Relaxed structures: YPtAuIn

In YPtAuIn, one Au atom in 8 was replaced by Li, Ni or Ag. All runs used one cell of 32 atoms, in which the atoms and the lattice relaxed.

Li substituting for Au in YPtAuIn (F-43m), 1 in 8, relaxed in r2SCAN (VASP):
{"group": "F-43m", "cell": {"a": 13.709}, "sites": [["Au", "4b", 0, 0, 0.5], ["Au", "24g", 0.0014, 0.25, 0.75], ["In", "16e", 0.1237, 0.1237, 0.3763], ["In", "16e", 0.1242, 0.1242, 0.8758], ["Li", "4a", 0, 0, 0], ["Pt", "4c", 0.25, 0.25, 0.25], ["Pt", "4d", 0.25, 0.25, 0.75], ["Pt", "24f", 0, 0, 0.2401], ["Y", "16e", 0.1247, 0.1247, 0.6247], ["Y", "16e", 0.127, 0.127, 0.127]]}

Li substituting for Au in YPtAuIn (F-43m), 1 in 8, relaxed in PBEsol (VASP):
{"group": "F-43m", "cell": {"a": 13.578}, "sites": [["Au", "4b", 0, 0, 0.5], ["Au", "24g", 0.0012, 0.25, 0.75], ["In", "16e", 0.1239, 0.1239, 0.3761], ["In", "16e", 0.1243, 0.1243, 0.8757], ["Li", "4a", 0, 0, 0], ["Pt", "4c", 0.25, 0.25, 0.25], ["Pt", "4d", 0.25, 0.25, 0.75], ["Pt", "24f", 0, 0, 0.2422], ["Y", "16e", 0.1248, 0.1248, 0.6248], ["Y", "16e", 0.1266, 0.1266, 0.1266]]}

Ni substituting for Au in YPtAuIn (F-43m), 1 in 8, relaxed in r2SCAN (VASP):
{"group": "F-43m", "cell": {"a": 13.669}, "sites": [["Au", "4b", 0, 0, 0.5], ["Au", "24g", 0.0001, 0.25, 0.75], ["In", "16e", 0.121, 0.121, 0.879], ["In", "16e", 0.1249, 0.1249, 0.3751], ["Ni", "4a", 0, 0, 0], ["Pt", "4c", 0.25, 0.25, 0.25], ["Pt", "4d", 0.25, 0.25, 0.75], ["Pt", "24f", 0, 0, 0.2457], ["Y", "16e", 0.1237, 0.1237, 0.1237], ["Y", "16e", 0.1255, 0.1255, 0.6255]]}

Ni substituting for Au in YPtAuIn (F-43m), 1 in 8, relaxed in PBEsol (VASP):
{"group": "F-43m", "cell": {"a": 13.542}, "sites": [["Au", "4b", 0, 0, 0.5], ["Au", "24g", 0.0002, 0.25, 0.25], ["In", "16e", 0.1212, 0.1212, 0.8788], ["In", "16e", 0.1251, 0.1251, 0.3749], ["Ni", "4a", 0, 0, 0], ["Pt", "4c", 0.25, 0.25, 0.25], ["Pt", "4d", 0.25, 0.25, 0.75], ["Pt", "24f", 0, 0, 0.2472], ["Y", "16e", 0.1233, 0.1233, 0.1233], ["Y", "16e", 0.1255, 0.1255, 0.6255]]}

Ag substituting for Au in YPtAuIn (F-43m), 1 in 8, relaxed in r2SCAN (VASP):
{"group": "F-43m", "cell": {"a": 13.721}, "sites": [["Ag", "4a", 0, 0, 0], ["Au", "4b", 0, 0, 0.5], ["Au", "24g", 0.0015, 0.25, 0.75], ["In", "16e", 0.1243, 0.1243, 0.3757], ["In", "16e", 0.1249, 0.1249, 0.8751], ["Pt", "4c", 0.25, 0.25, 0.25], ["Pt", "4d", 0.25, 0.25, 0.75], ["Pt", "24f", 0, 0, 0.2442], ["Y", "16e", 0.1245, 0.1245, 0.6245], ["Y", "16e", 0.1268, 0.1268, 0.1268]]}

Ag substituting for Au in YPtAuIn (F-43m), 1 in 8, relaxed in PBEsol (VASP):
{"group": "F-43m", "cell": {"a": 13.592}, "sites": [["Ag", "4a", 0, 0, 0], ["Au", "4b", 0, 0, 0.5], ["Au", "24g", 0.0011, 0.25, 0.75], ["In", "16e", 0.1244, 0.1244, 0.3756], ["In", "16e", 0.1248, 0.1248, 0.8752], ["Pt", "4c", 0.25, 0.25, 0.25], ["Pt", "4d", 0.25, 0.25, 0.75], ["Pt", "24f", 0, 0, 0.2455], ["Y", "16e", 0.1246, 0.1246, 0.6246], ["Y", "16e", 0.1265, 0.1265, 0.1265]]}
